Relaxed structures from a DFT study of Ga on Mo's site in MoS2 (P63/mmc)

They can include metastable forms and reference structures, such as a clean host or a free molecule. Learned potentials proposed many of the starting structures, and made any amorphous part.

A periodic cell (GaMo37S76, charge -2, atomic moments summing to 0.9 μB), relaxed in r2SCAN+rVV10:
114
Lattice="-11.1062 -8.2442 0 1.5866 -13.7404 0 -3.1732 -5.4962 12.4361" pbc="T T T"
S -1.629 -15.585 1.541
S -7.937 -15.536 1.541
S -6.352 -12.821 1.545
S -3.212 -12.833 1.539
S -7.889 -10.089 1.54
S -6.297 -7.337 1.54
S -0.001 -7.281 1.541
S -1.588 -4.551 1.55
S -7.861 -21.09 1.576
S -9.524 -18.272 1.574
S -6.351 -18.317 1.56
S -4.781 -15.575 1.552
S -9.525 -12.795 1.552
S -0.059 -12.835 1.577
S -4.739 -10.08 1.551
S -1.579 -10.068 1.561
S -11.108 -10.031 1.57
S -3.15 -7.319 1.55
S -4.764 -4.584 1.552
Mo -6.253 -20.153 3.107
Ga -9.512 -20.131 3.113
Mo -4.764 -17.404 3.107
Mo -7.898 -17.333 3.107
Mo -3.201 -14.659 3.107
Mo -0.077 -14.692 3.107
Mo -9.52 -14.624 3.107
Mo -6.362 -14.638 3.107
Mo -11.11 -11.878 3.107
Mo -7.921 -11.902 3.107
Mo -4.773 -11.918 3.107
Mo -1.675 -11.903 3.107
Mo -9.441 -9.196 3.107
Mo -6.315 -9.165 3.107
Mo -3.16 -9.152 3.107
Mo -0.035 -9.081 3.107
Mo -4.734 -6.42 3.107
Mo -1.574 -6.377 3.107
Mo -3.189 -3.66 3.107
S -7.859 -21.091 4.641
S -9.524 -18.27 4.643
S -0.061 -12.836 4.64
S -11.108 -10.031 4.644
S -6.351 -18.316 4.654
S -3.177 -18.325 4.662
S -4.781 -15.575 4.662
S -1.629 -15.585 4.673
S -11.108 -15.525 4.672
S -7.937 -15.536 4.673
S -9.525 -12.795 4.661
S -6.352 -12.821 4.668
S -3.213 -12.833 4.675
S -7.889 -10.09 4.674
S -4.739 -10.079 4.662
S -1.58 -10.068 4.653
S -6.297 -7.337 4.673
S -3.15 -7.319 4.663
S -1.588 -4.551 4.664
S -11.106 -22.901 7.768
S -9.519 -20.153 7.765
S -6.344 -20.152 7.767
S -11.106 -17.404 7.766
S -7.932 -17.404 7.766
S -4.757 -17.404 7.771
S -1.585 -17.404 7.773
S -12.693 -14.654 7.772
S -9.519 -14.655 7.769
S -6.344 -14.657 7.77
S -3.171 -14.657 7.771
S -11.106 -11.907 7.771
S -7.933 -11.908 7.77
S -4.759 -11.908 7.77
S -1.586 -11.909 7.767
S -9.519 -9.16 7.767
S -6.346 -9.159 7.769
S -3.173 -9.158 7.769
S -4.758 -6.41 7.772
Mo -9.519 -23.815 9.326
Mo -11.105 -21.069 9.323
Mo -7.932 -21.068 9.322
Mo -12.692 -18.32 9.324
Mo -9.519 -18.32 9.321
Mo -6.345 -18.32 9.325
Mo -3.172 -18.32 9.33
Mo -11.106 -15.572 9.325
Mo -7.932 -15.572 9.325
Mo -4.758 -15.572 9.327
Mo -1.585 -15.572 9.329
Mo -12.691 -12.824 9.33
Mo -9.519 -12.823 9.327
Mo -6.346 -12.824 9.326
Mo -3.172 -12.824 9.326
Mo -7.933 -10.075 9.325
Mo -4.759 -10.075 9.326
Mo -6.345 -7.327 9.326
Mo -3.172 -7.327 9.328
S -11.105 -22.899 10.884
S -7.932 -22.899 10.881
S -12.691 -20.152 10.881
S -9.518 -20.152 10.879
S -6.346 -20.152 10.881
S -11.105 -17.405 10.879
S -7.933 -17.405 10.88
S -4.76 -17.404 10.885
S -1.585 -17.404 10.887
S -12.691 -14.656 10.886
S -9.519 -14.657 10.882
S -6.346 -14.656 10.883
S -3.172 -14.656 10.885
S -11.105 -11.907 10.886
S -7.932 -11.907 10.882
S -4.759 -11.908 10.882
S -6.346 -9.159 10.881
S -3.172 -9.16 10.882
S -4.76 -6.412 10.886

A periodic cell (GaMo17S36, charge +1), relaxed in r2SCAN+rVV10:
54
Lattice="9.5196 0 0 4.7598 8.2442 0 0 0 12.4361" pbc="T T T"
S 7.723 0.787 1.347
S 1.712 0.783 1.53
S 7.96 6.423 1.543
S 4.716 0.909 1.595
S 6.336 3.681 1.587
S 9.467 3.828 1.562
S 4.767 6.373 1.571
S 11.074 6.373 1.596
S 3.113 3.628 1.673
Ga 9.432 1.759 2.513
Mo 6.306 1.839 3.082
Mo 6.404 7.221 3.148
Mo 12.688 7.28 3.072
Mo 3.196 1.77 3.217
Mo 4.746 4.566 3.159
Mo 11.066 4.63 3.223
Mo 7.882 4.694 3.176
Mo 9.513 7.328 3.158
S 8.16 1.046 4.402
S 1.644 0.845 4.678
S 4.833 0.918 4.702
S 6.361 3.637 4.695
S 3.152 3.652 4.737
S 9.488 3.79 4.714
S 4.744 6.43 4.686
S 11.148 6.484 4.7
S 7.949 6.439 4.778
S 3.172 1.826 7.75
S 6.35 1.827 7.748
S 4.758 4.577 7.745
S 7.94 4.579 7.75
S 11.102 4.58 7.747
S 12.695 7.333 7.747
S 9.523 1.833 7.757
S 6.349 7.335 7.751
S 9.524 7.332 7.752
Mo 1.592 0.92 9.308
Mo 4.765 0.922 9.302
Mo 7.94 0.921 9.307
Mo 3.177 3.667 9.296
Mo 6.351 3.668 9.294
Mo 9.525 3.67 9.306
Mo 4.766 6.415 9.295
Mo 7.939 6.418 9.299
Mo 11.113 6.415 9.299
S 4.759 4.579 10.85
S 12.696 7.321 10.85
S 3.177 1.836 10.858
S 6.345 1.839 10.852
S 9.521 1.834 10.864
S 7.929 4.583 10.851
S 11.112 4.583 10.855
S 6.346 7.324 10.854
S 9.524 7.327 10.855

A periodic cell (GaMo17S36, charge +1), relaxed in HSE06:
54
Lattice="9.5196 0 0 4.7598 8.2442 0 0 0 12.4361" pbc="T T T"
S 7.951 6.427 1.497
S 1.664 0.829 1.572
S 4.771 0.9 1.559
S 7.926 0.907 1.589
S 3.129 3.633 1.595
S 6.344 3.659 1.575
S 9.483 3.78 1.57
S 4.756 6.407 1.573
S 11.097 6.435 1.554
Mo 3.228 1.764 3.117
Mo 6.295 1.829 3.104
Ga 9.583 1.871 3.117
Mo 4.741 4.567 3.108
Mo 7.864 4.697 3.112
Mo 11.074 4.664 3.102
Mo 6.413 7.207 3.104
Mo 9.506 7.324 3.107
Mo 12.668 7.279 3.106
S 7.93 0.907 4.622
S 3.125 3.643 4.622
S 6.344 3.658 4.64
S 9.485 3.787 4.65
S 4.754 6.408 4.64
S 1.668 0.825 4.652
S 4.778 0.9 4.659
S 7.953 6.424 4.719
S 11.098 6.436 4.656
S 3.174 1.83 7.796
S 6.345 1.831 7.796
S 9.52 1.832 7.796
S 4.756 4.578 7.797
S 7.933 4.58 7.797
S 11.106 4.58 7.794
S 6.346 7.328 7.799
S 9.521 7.332 7.798
S 12.694 7.328 7.795
Mo 1.591 0.92 9.329
Mo 4.764 0.921 9.33
Mo 7.938 0.921 9.329
Mo 3.175 3.667 9.329
Mo 6.35 3.668 9.329
Mo 9.524 3.669 9.327
Mo 4.763 6.416 9.329
Mo 7.938 6.417 9.329
Mo 11.112 6.416 9.327
S 3.172 1.832 10.864
S 6.347 1.834 10.862
S 9.52 1.833 10.861
S 4.756 4.579 10.86
S 7.933 4.58 10.858
S 11.105 4.582 10.861
S 6.345 7.329 10.86
S 9.524 7.328 10.86
S 12.691 7.328 10.861

A periodic cell (GaMo17S36, net moment 1 μB), relaxed in HSE06:
54
Lattice="9.5196 0 0 4.7598 8.2442 0 0 0 12.4361" pbc="T T T"
S 7.954 6.429 1.522
S 11.095 6.428 1.543
S 1.642 0.861 1.57
S 4.762 0.904 1.55
S 7.902 0.895 1.58
S 3.156 3.656 1.585
S 6.356 3.659 1.583
S 9.504 3.748 1.572
S 4.761 6.42 1.577
Mo 3.232 1.798 3.104
Mo 6.288 1.809 3.104
Ga 9.546 1.856 3.113
Mo 4.754 4.579 3.104
Mo 7.909 4.676 3.104
Mo 11.108 4.658 3.104
Mo 6.405 7.26 3.103
Mo 9.516 7.327 3.104
Mo 12.649 7.279 3.104
S 1.643 0.859 4.639
S 7.898 0.892 4.634
S 3.156 3.656 4.622
S 6.356 3.659 4.625
S 9.504 3.751 4.64
S 4.761 6.42 4.631
S 4.762 0.903 4.658
S 7.954 6.429 4.685
S 11.095 6.427 4.665
S 3.173 1.832 7.791
S 6.347 1.832 7.79
S 9.52 1.833 7.79
S 4.759 4.58 7.791
S 7.933 4.58 7.791
S 11.107 4.58 7.79
S 6.346 7.329 7.792
S 9.52 7.33 7.792
S 12.693 7.329 7.79
Mo 1.59 0.92 9.325
Mo 4.764 0.921 9.325
Mo 7.938 0.92 9.324
Mo 3.176 3.667 9.324
Mo 6.35 3.667 9.324
Mo 9.524 3.668 9.324
Mo 4.763 6.416 9.325
Mo 7.936 6.416 9.325
Mo 11.111 6.416 9.324
S 3.173 1.832 10.859
S 6.347 1.832 10.859
S 9.52 1.833 10.859
S 4.759 4.58 10.858
S 7.933 4.579 10.857
S 11.106 4.58 10.858
S 6.346 7.328 10.858
S 9.521 7.329 10.857
S 12.693 7.329 10.858

A periodic cell (GaMo17S36, charge -1, net moment 2 μB), relaxed in HSE06:
54
Lattice="9.5196 0 0 4.7598 8.2442 0 0 0 12.4361" pbc="T T T"
S 4.77 0.9 1.533
S 7.949 6.426 1.532
S 11.096 6.435 1.535
S 1.636 0.877 1.58
S 7.909 0.902 1.592
S 3.146 3.651 1.59
S 6.353 3.664 1.581
S 9.511 3.734 1.578
S 4.761 6.415 1.58
Mo 3.251 1.788 3.104
Mo 6.278 1.816 3.104
Ga 9.548 1.858 3.111
Mo 4.753 4.575 3.103
Mo 7.902 4.663 3.103
Mo 11.107 4.672 3.103
Mo 6.396 7.26 3.103
Mo 9.522 7.333 3.103
Mo 12.65 7.275 3.104
S 1.638 0.875 4.629
S 7.906 0.898 4.62
S 3.146 3.651 4.617
S 6.353 3.664 4.625
S 9.511 3.735 4.632
S 4.761 6.414 4.628
S 4.77 0.899 4.674
S 7.95 6.425 4.675
S 11.095 6.433 4.671
S 3.174 1.833 7.788
S 6.348 1.832 7.788
S 9.521 1.833 7.787
S 4.76 4.58 7.788
S 7.933 4.58 7.789
S 11.107 4.58 7.788
S 6.346 7.329 7.789
S 9.521 7.331 7.791
S 12.694 7.331 7.788
Mo 1.589 0.919 9.325
Mo 4.763 0.921 9.326
Mo 7.936 0.919 9.325
Mo 3.175 3.666 9.325
Mo 6.349 3.666 9.325
Mo 9.522 3.667 9.325
Mo 4.762 6.415 9.325
Mo 7.935 6.415 9.325
Mo 11.111 6.415 9.325
S 3.173 1.832 10.863
S 6.349 1.832 10.863
S 9.521 1.833 10.862
S 4.76 4.58 10.862
S 7.933 4.58 10.861
S 11.107 4.58 10.862
S 6.346 7.33 10.861
S 9.522 7.329 10.859
S 12.694 7.33 10.862

A periodic cell (GaMo17S36, charge -2, net moment 1 μB), relaxed in HSE06:
54
Lattice="9.5196 0 0 4.7598 8.2442 0 0 0 12.4361" pbc="T T T"
S 4.756 0.909 1.544
S 7.963 6.42 1.538
S 11.089 6.411 1.544
S 1.63 0.877 1.585
S 7.888 0.892 1.595
S 3.175 3.67 1.58
S 6.351 3.669 1.58
S 9.506 3.71 1.585
S 4.766 6.437 1.592
Mo 3.235 1.833 3.104
Mo 6.269 1.829 3.104
Ga 9.545 1.849 3.11
Mo 4.761 4.588 3.104
Mo 7.903 4.65 3.103
Mo 11.131 4.631 3.104
Mo 6.427 7.275 3.105
Mo 9.516 7.324 3.104
Mo 12.627 7.274 3.104
S 1.633 0.875 4.626
S 7.887 0.889 4.616
S 3.175 3.67 4.628
S 6.352 3.669 4.627
S 9.506 3.71 4.624
S 4.766 6.436 4.617
S 4.757 0.908 4.664
S 7.963 6.419 4.67
S 11.089 6.41 4.663
S 3.173 1.832 7.788
S 6.348 1.832 7.787
S 9.52 1.833 7.787
S 4.76 4.581 7.789
S 7.934 4.58 7.788
S 11.106 4.58 7.788
S 6.346 7.329 7.788
S 9.521 7.331 7.79
S 12.693 7.331 7.787
Mo 1.59 0.92 9.324
Mo 4.764 0.921 9.325
Mo 7.937 0.92 9.325
Mo 3.176 3.667 9.325
Mo 6.351 3.667 9.325
Mo 9.523 3.668 9.325
Mo 4.763 6.417 9.325
Mo 7.936 6.416 9.325
Mo 11.111 6.415 9.324
S 3.172 1.832 10.862
S 6.349 1.831 10.862
S 9.52 1.832 10.862
S 4.76 4.58 10.861
S 7.933 4.579 10.861
S 11.106 4.58 10.861
S 6.347 7.33 10.861
S 9.521 7.328 10.86
S 12.693 7.33 10.862

A periodic cell (GaMo17S36, charge -3), relaxed in HSE06:
54
Lattice="9.5196 0 0 4.7598 8.2442 0 0 0 12.4361" pbc="T T T"
S 4.766 0.903 1.523
S 11.099 6.427 1.53
S 1.615 0.886 1.582
S 7.907 0.9 1.587
S 3.158 3.655 1.578
S 6.346 3.669 1.574
S 9.51 3.713 1.573
S 4.765 6.406 1.578
S 7.945 6.423 1.553
Mo 3.242 1.804 3.098
Mo 6.267 1.824 3.095
Ga 9.534 1.845 3.098
Mo 4.749 4.571 3.096
Mo 7.91 4.633 3.093
Mo 11.114 4.648 3.094
Mo 6.38 7.276 3.099
Mo 9.524 7.332 3.096
Mo 12.651 7.261 3.098
S 1.621 0.881 4.618
S 7.907 0.896 4.608
S 3.157 3.656 4.614
S 6.348 3.67 4.614
S 9.51 3.706 4.613
S 4.764 6.404 4.619
S 7.947 6.419 4.639
S 4.768 0.903 4.67
S 11.098 6.424 4.663
S 3.174 1.831 7.771
S 6.349 1.83 7.771
S 9.521 1.833 7.771
S 4.76 4.58 7.772
S 7.934 4.579 7.772
S 11.106 4.58 7.772
S 6.346 7.328 7.772
S 9.521 7.33 7.773
S 12.694 7.331 7.77
Mo 1.591 0.918 9.309
Mo 4.765 0.92 9.311
Mo 7.938 0.919 9.31
Mo 3.176 3.666 9.31
Mo 6.351 3.665 9.31
Mo 9.524 3.668 9.312
Mo 4.763 6.416 9.311
Mo 7.936 6.415 9.31
Mo 11.112 6.415 9.31
S 3.172 1.83 10.85
S 9.522 1.831 10.85
S 4.761 4.579 10.849
S 7.932 4.579 10.849
S 11.107 4.58 10.85
S 6.346 7.33 10.849
S 9.522 7.328 10.848
S 12.694 7.331 10.85
S 6.35 1.83 10.851

A periodic cell (GaMo17S36, charge -1), relaxed in HSE06:
54
Lattice="9.5196 0 0 4.7598 8.2442 0 0 0 12.4361" pbc="T T T"
S 7.968 6.426 1.526
S 11.084 6.405 1.543
S 1.634 0.86 1.587
S 4.745 0.913 1.555
S 7.871 0.875 1.587
S 3.188 3.676 1.574
S 6.364 3.662 1.578
S 9.501 3.728 1.591
S 4.764 6.446 1.583
Mo 3.221 1.85 3.103
Mo 6.266 1.826 3.104
Ga 9.528 1.839 3.114
Mo 4.776 4.598 3.103
Mo 11.14 4.625 3.104
Mo 7.915 4.671 3.103
Mo 6.432 7.262 3.103
Mo 9.515 7.323 3.103
Mo 12.625 7.259 3.103
S 1.636 0.858 4.622
S 7.868 0.872 4.625
S 3.189 3.676 4.632
S 6.363 3.662 4.629
S 9.502 3.731 4.621
S 4.765 6.446 4.623
S 4.745 0.912 4.652
S 7.968 6.426 4.681
S 11.084 6.404 4.664
S 3.173 1.833 7.79
S 6.347 1.832 7.789
S 9.52 1.833 7.789
S 4.76 4.581 7.791
S 7.934 4.58 7.79
S 11.107 4.58 7.789
S 6.346 7.329 7.791
S 9.521 7.331 7.791
S 12.693 7.33 7.789
Mo 1.591 0.92 9.325
Mo 4.764 0.922 9.325
Mo 7.937 0.92 9.325
Mo 3.176 3.667 9.325
Mo 6.351 3.668 9.325
Mo 9.524 3.668 9.325
Mo 4.764 6.417 9.325
Mo 7.937 6.416 9.325
Mo 11.112 6.416 9.325
S 3.173 1.833 10.861
S 6.348 1.832 10.861
S 9.52 1.832 10.86
S 4.76 4.58 10.859
S 7.934 4.58 10.859
S 11.107 4.58 10.86
S 6.347 7.329 10.86
S 9.522 7.329 10.858
S 12.693 7.33 10.86

A periodic cell (GaMo17S36, charge +1), relaxed in DD-RSH-CAM:
54
Lattice="9.5196 0 0 4.7598 8.2442 0 0 0 12.4361" pbc="T T T"
S 7.951 6.427 1.5
S 1.664 0.829 1.569
S 4.769 0.903 1.563
S 7.922 0.905 1.585
S 3.134 3.635 1.593
S 6.344 3.659 1.574
S 9.482 3.78 1.567
S 4.757 6.408 1.571
S 11.098 6.432 1.558
Mo 3.223 1.771 3.118
Mo 6.296 1.831 3.104
Ga 9.581 1.869 3.117
Mo 4.742 4.568 3.108
Mo 7.867 4.694 3.113
Mo 11.077 4.656 3.101
Mo 6.413 7.211 3.103
Mo 9.505 7.323 3.107
Mo 12.669 7.279 3.106
S 7.926 0.905 4.626
S 3.129 3.646 4.625
S 6.344 3.66 4.642
S 4.755 6.409 4.64
S 1.667 0.824 4.656
S 4.776 0.903 4.656
S 9.485 3.787 4.653
S 7.952 6.423 4.716
S 11.099 6.434 4.652
S 3.174 1.829 7.798
S 6.345 1.831 7.798
S 9.52 1.832 7.797
S 4.756 4.578 7.798
S 7.933 4.58 7.798
S 11.106 4.58 7.795
S 6.346 7.328 7.801
S 9.52 7.332 7.799
S 12.694 7.328 7.797
Mo 1.591 0.92 9.329
Mo 4.764 0.922 9.331
Mo 7.939 0.921 9.329
Mo 3.175 3.667 9.329
Mo 6.35 3.668 9.329
Mo 9.524 3.669 9.328
Mo 4.763 6.416 9.329
Mo 7.938 6.417 9.329
Mo 11.112 6.415 9.327
S 3.172 1.832 10.863
S 6.347 1.833 10.861
S 9.52 1.833 10.86
S 4.755 4.579 10.859
S 7.933 4.58 10.857
S 11.105 4.582 10.86
S 6.345 7.329 10.86
S 9.524 7.327 10.859
S 12.691 7.328 10.86

A periodic cell (GaMo17S36, net moment 1 μB), relaxed in DD-RSH-CAM:
54
Lattice="9.5196 0 0 4.7598 8.2442 0 0 0 12.4361" pbc="T T T"
S 7.954 6.43 1.523
S 11.096 6.428 1.544
S 1.644 0.859 1.567
S 4.763 0.904 1.551
S 7.9 0.895 1.575
S 3.156 3.656 1.585
S 6.356 3.66 1.583
S 9.503 3.752 1.568
S 4.761 6.42 1.576
Mo 3.229 1.797 3.104
Mo 6.289 1.81 3.104
Ga 9.546 1.856 3.113
Mo 4.754 4.578 3.104
Mo 7.91 4.676 3.104
Mo 11.107 4.656 3.104
Mo 6.404 7.261 3.103
Mo 9.516 7.327 3.104
Mo 12.651 7.28 3.104
S 1.645 0.857 4.643
S 7.897 0.892 4.638
S 3.156 3.655 4.623
S 6.356 3.659 4.625
S 9.503 3.755 4.644
S 4.762 6.419 4.632
S 4.763 0.903 4.657
S 7.954 6.429 4.685
S 11.096 6.427 4.664
S 3.173 1.832 7.791
S 6.347 1.831 7.791
S 9.52 1.832 7.79
S 4.759 4.58 7.792
S 7.933 4.58 7.792
S 11.106 4.58 7.79
S 6.345 7.328 7.792
S 9.52 7.33 7.792
S 12.693 7.329 7.791
Mo 1.591 0.92 9.325
Mo 4.764 0.921 9.325
Mo 7.938 0.921 9.324
Mo 3.176 3.667 9.324
Mo 6.35 3.667 9.324
Mo 9.524 3.668 9.324
Mo 4.763 6.416 9.325
Mo 7.936 6.416 9.325
Mo 11.112 6.416 9.324
S 3.173 1.832 10.859
S 6.347 1.832 10.859
S 9.52 1.833 10.858
S 4.759 4.579 10.858
S 7.933 4.579 10.856
S 11.106 4.58 10.858
S 6.346 7.328 10.858
S 9.521 7.328 10.857
S 12.693 7.329 10.858

A periodic cell (GaMo17S36, charge -1, net moment 2 μB), relaxed in DD-RSH-CAM:
54
Lattice="9.5196 0 0 4.7598 8.2442 0 0 0 12.4361" pbc="T T T"
S 4.772 0.899 1.537
S 7.95 6.427 1.532
S 11.096 6.438 1.538
S 1.643 0.874 1.576
S 7.904 0.899 1.587
S 3.146 3.65 1.594
S 6.352 3.663 1.584
S 9.511 3.743 1.574
S 4.76 6.414 1.582
Mo 3.249 1.782 3.104
Mo 6.281 1.816 3.104
Ga 9.548 1.858 3.111
Mo 4.752 4.574 3.104
Mo 7.901 4.665 3.104
Mo 11.1 4.675 3.103
Mo 6.395 7.258 3.104
Mo 9.519 7.331 3.104
Mo 12.653 7.277 3.105
S 1.645 0.872 4.634
S 7.902 0.896 4.625
S 3.146 3.65 4.613
S 6.352 3.663 4.623
S 9.511 3.744 4.636
S 4.76 6.413 4.627
S 4.773 0.898 4.672
S 7.95 6.426 4.677
S 11.096 6.437 4.669
S 3.173 1.832 7.79
S 6.348 1.832 7.79
S 9.52 1.833 7.789
S 4.759 4.58 7.791
S 7.933 4.58 7.79
S 11.106 4.58 7.79
S 6.345 7.329 7.791
S 9.52 7.33 7.792
S 12.694 7.33 7.789
Mo 1.59 0.92 9.324
Mo 4.764 0.921 9.325
Mo 7.938 0.92 9.324
Mo 3.176 3.667 9.325
Mo 6.35 3.667 9.325
Mo 9.523 3.668 9.325
Mo 4.763 6.416 9.325
Mo 7.936 6.416 9.325
Mo 11.112 6.416 9.324
S 3.172 1.832 10.86
S 6.348 1.832 10.86
S 9.52 1.832 10.86
S 4.759 4.579 10.859
S 7.933 4.579 10.858
S 11.106 4.58 10.859
S 6.346 7.329 10.859
S 9.521 7.328 10.857
S 12.693 7.329 10.86

A periodic cell (GaMo17S36, charge -2, net moment 1 μB), relaxed in DD-RSH-CAM:
54
Lattice="9.5196 0 0 4.7598 8.2442 0 0 0 12.4361" pbc="T T T"
S 4.756 0.91 1.545
S 7.962 6.421 1.539
S 11.09 6.412 1.545
S 1.632 0.876 1.581
S 7.888 0.891 1.592
S 3.174 3.669 1.581
S 6.352 3.669 1.581
S 9.506 3.714 1.581
S 4.765 6.436 1.592
Mo 3.233 1.831 3.104
Mo 6.27 1.828 3.104
Ga 9.545 1.85 3.11
Mo 4.76 4.588 3.104
Mo 7.906 4.65 3.103
Mo 11.128 4.631 3.104
Mo 6.425 7.275 3.105
Mo 9.516 7.325 3.104
Mo 12.628 7.274 3.104
S 1.635 0.874 4.63
S 7.887 0.888 4.62
S 3.174 3.67 4.627
S 6.353 3.669 4.626
S 9.506 3.713 4.628
S 4.766 6.435 4.618
S 4.757 0.909 4.663
S 7.963 6.42 4.668
S 11.09 6.411 4.663
S 3.173 1.832 7.788
S 6.348 1.831 7.788
S 9.52 1.833 7.787
S 4.76 4.581 7.789
S 7.934 4.58 7.788
S 11.105 4.58 7.788
S 6.345 7.329 7.789
S 9.52 7.331 7.79
S 12.693 7.331 7.787
Mo 1.59 0.92 9.324
Mo 4.764 0.921 9.325
Mo 7.937 0.92 9.325
Mo 3.176 3.667 9.325
Mo 6.351 3.667 9.325
Mo 9.523 3.668 9.325
Mo 4.763 6.417 9.325
Mo 7.936 6.416 9.325
Mo 11.111 6.415 9.324
S 3.172 1.831 10.862
S 6.349 1.831 10.862
S 9.52 1.832 10.862
S 4.76 4.58 10.86
S 7.933 4.579 10.861
S 11.106 4.58 10.861
S 6.346 7.33 10.861
S 9.521 7.328 10.86
S 12.693 7.33 10.862

A periodic cell (GaMo17S36, charge -3), relaxed in DD-RSH-CAM:
54
Lattice="9.5196 0 0 4.7598 8.2442 0 0 0 12.4361" pbc="T T T"
S 4.766 0.903 1.523
S 11.099 6.427 1.53
S 1.616 0.885 1.579
S 7.906 0.899 1.583
S 3.157 3.654 1.579
S 6.347 3.668 1.575
S 9.51 3.716 1.57
S 4.765 6.407 1.58
S 7.946 6.423 1.554
Mo 3.242 1.801 3.098
Mo 6.267 1.822 3.095
Ga 9.534 1.845 3.098
Mo 4.749 4.57 3.096
Mo 7.912 4.634 3.093
Mo 11.112 4.649 3.094
Mo 6.381 7.277 3.099
Mo 9.524 7.332 3.096
Mo 12.65 7.263 3.099
S 1.624 0.88 4.621
S 7.906 0.895 4.612
S 3.156 3.656 4.613
S 6.349 3.669 4.612
S 9.51 3.709 4.616
S 4.764 6.405 4.618
S 7.948 6.419 4.638
S 4.768 0.903 4.67
S 11.098 6.425 4.663
S 3.174 1.831 7.771
S 6.349 1.829 7.771
S 9.521 1.834 7.771
S 4.76 4.58 7.772
S 7.934 4.579 7.772
S 11.106 4.579 7.772
S 6.345 7.327 7.772
S 9.521 7.329 7.773
S 12.694 7.331 7.77
Mo 1.591 0.918 9.309
Mo 4.765 0.92 9.311
Mo 7.938 0.919 9.31
Mo 3.176 3.666 9.31
Mo 6.35 3.665 9.31
Mo 9.523 3.668 9.312
Mo 4.763 6.416 9.311
Mo 7.936 6.415 9.31
Mo 11.112 6.415 9.31
S 3.172 1.83 10.85
S 9.522 1.831 10.85
S 4.761 4.579 10.849
S 7.932 4.579 10.848
S 11.107 4.58 10.85
S 6.346 7.33 10.849
S 9.522 7.328 10.848
S 12.693 7.331 10.85
S 6.35 1.83 10.851

A periodic cell (GaMo17S36, charge -1), relaxed in DD-RSH-CAM:
54
Lattice="9.5196 0 0 4.7598 8.2442 0 0 0 12.4361" pbc="T T T"
S 7.968 6.426 1.529
S 11.085 6.406 1.544
S 1.636 0.859 1.583
S 4.746 0.914 1.557
S 7.871 0.874 1.583
S 3.187 3.676 1.575
S 6.363 3.662 1.578
S 9.501 3.732 1.587
S 4.764 6.445 1.582
Mo 3.219 1.848 3.103
Mo 6.269 1.827 3.104
Ga 9.528 1.84 3.114
Mo 4.775 4.598 3.103
Mo 11.137 4.624 3.104
Mo 7.915 4.669 3.103
Mo 6.429 7.263 3.103
Mo 9.516 7.323 3.103
Mo 12.627 7.26 3.103
S 1.638 0.856 4.625
S 7.867 0.871 4.629
S 3.188 3.676 4.632
S 6.363 3.662 4.629
S 9.502 3.734 4.625
S 4.765 6.444 4.625
S 4.746 0.913 4.651
S 7.967 6.426 4.678
S 11.086 6.405 4.663
S 3.173 1.833 7.79
S 6.347 1.832 7.79
S 9.52 1.833 7.79
S 4.76 4.581 7.791
S 7.933 4.58 7.79
S 11.106 4.58 7.79
S 6.346 7.329 7.791
S 9.521 7.331 7.792
S 12.693 7.33 7.79
Mo 1.591 0.92 9.325
Mo 4.764 0.922 9.325
Mo 7.937 0.92 9.325
Mo 3.176 3.667 9.325
Mo 6.351 3.667 9.325
Mo 9.524 3.668 9.325
Mo 4.764 6.417 9.325
Mo 7.937 6.416 9.325
Mo 11.112 6.416 9.325
S 3.172 1.832 10.86
S 6.348 1.831 10.86
S 9.52 1.832 10.86
S 4.76 4.58 10.859
S 7.933 4.579 10.859
S 11.107 4.58 10.859
S 6.347 7.329 10.859
S 9.522 7.329 10.858
S 12.693 7.33 10.86

A periodic cell (GaMo17S36, atomic moments summing to 0.8 μB), relaxed in r2SCAN+rVV10:
54
Lattice="9.5196 0 0 4.7598 8.2442 0 0 0 12.4361" pbc="T T T"
S 4.763 0.907 1.534
S 7.955 6.429 1.507
S 11.098 6.428 1.527
S 1.637 0.863 1.556
S 7.906 0.9 1.565
S 3.159 3.658 1.563
S 6.357 3.662 1.558
S 9.504 3.744 1.557
S 4.762 6.42 1.554
Mo 3.228 1.805 3.104
Mo 6.288 1.816 3.105
Ga 9.545 1.856 3.112
Mo 4.759 4.58 3.104
Mo 7.905 4.674 3.105
Mo 11.113 4.652 3.104
Mo 6.402 7.256 3.104
Mo 9.52 7.331 3.104
Mo 12.654 7.276 3.105
S 7.903 0.897 4.649
S 3.159 3.658 4.646
S 1.638 0.862 4.654
S 4.763 0.906 4.676
S 6.357 3.661 4.651
S 9.504 3.747 4.655
S 4.763 6.419 4.655
S 7.955 6.428 4.702
S 11.098 6.427 4.682
S 3.172 1.831 7.769
S 6.346 1.831 7.769
S 9.519 1.832 7.769
S 4.758 4.579 7.769
S 7.932 4.579 7.77
S 11.106 4.579 7.768
S 6.345 7.328 7.771
S 9.52 7.33 7.771
S 12.693 7.328 7.769
Mo 1.589 0.919 9.325
Mo 4.762 0.921 9.325
Mo 7.936 0.919 9.324
Mo 3.175 3.666 9.324
Mo 6.349 3.666 9.324
Mo 9.522 3.667 9.323
Mo 4.762 6.415 9.324
Mo 7.935 6.415 9.324
Mo 11.11 6.414 9.324
S 3.172 1.832 10.88
S 6.346 1.831 10.879
S 9.519 1.832 10.878
S 4.758 4.578 10.879
S 7.932 4.579 10.877
S 11.106 4.58 10.879
S 6.345 7.328 10.878
S 9.521 7.328 10.877
S 12.692 7.328 10.879
